Computed properties of LiHf4InC2 (P-6m2)

LiHf4InC2 was built from MgHf4InC2 (P-6m2) by replacing Mg by Li.

r2SCAN: meta-GGA DFT (our DFT code), gave the structure
PBEsol: plane-wave DFT (our DFT code), relaxed for itself

Computing times, on virtual CPUs of a shared AMD EPYC server
Method | k-points | One run
r2SCAN (our DFT code) | 13×13×3 | 76 s on 1 CPU
PBEsol (our DFT code) | 13×13×3 | 44 s on 1 CPU
SCAN+rVV10 (VASP) | 13×13×3 | not given
r2SCAN+D3(BJ)-ATM (our DFT code) | 13×13×3 | 58 s on 1 CPU
HISS (our DFT code) | 11×11×3 | 75 s on 8 CPUs
HSE06 (our DFT code) | 11×11×3 | 66 s on 8 CPUs
One run is the wall time to compute the 8-atom cell from scratch, at fixed geometry with those k-points, plus any analysis of its bands, orbitals and charges, which differs between methods.

The formation energy's elemental references include diamond-cubic C. The resistivity is only the part that phonons cause in a perfect, ordered crystal, by the Boltzmann equation with harmonic phonons and no thermal expansion. In tests, half of 74 compounds measured 1.1 to 2 times r2SCAN's value, or 1.2 to 2.1 times PBEsol's, in part from their defects. A quarter measured more, carbides often several times as much, and a few about a third less than was computed. Spin-orbit coupling is left out, and can matter with Hf: in tests with Ta, W, Re, Ir and Pt, leaving it out put the resistivity 4 to 36% low. The mean over directions is the inverse of the mean conductivity, and is near a polycrystal's value.

data_LiHf4InC2
_symmetry_space_group_name_H-M 'P-6m2'
_symmetry_Int_Tables_number 187
_cell_length_a 3.28
_cell_length_b 3.28
_cell_length_c 15.402
_cell_angle_alpha 90
_cell_angle_beta 90
_cell_angle_gamma 120
loop_
_atom_site_label
_atom_site_fract_x
_atom_site_fract_y
_atom_site_fract_z
C1 0.3333 0.6667 0.2585
Li1 0.6667 0.3333 0
In1 0 0 0.5
Hf1 0.6667 0.3333 0.3376
Hf2 0 0 0.1773

At 0 K, r2SCAN finds no imaginary vibration in a supercell of 400 atoms.

Property | r2SCAN | PBEsol
Formation energy (eV/atom) | −0.626 | −0.565
Volume per atom (Å³) | 17.94 | 17.52
Resistivity from phonons at 300 K (mean over directions), in μΩ cm | 28.0 | 27.6
Bulk modulus (GPa) | n/a | 89

It has no band gap in r2SCAN, and the states at the Fermi level are mainly Hf d. It has none in HISS or HSE06 either.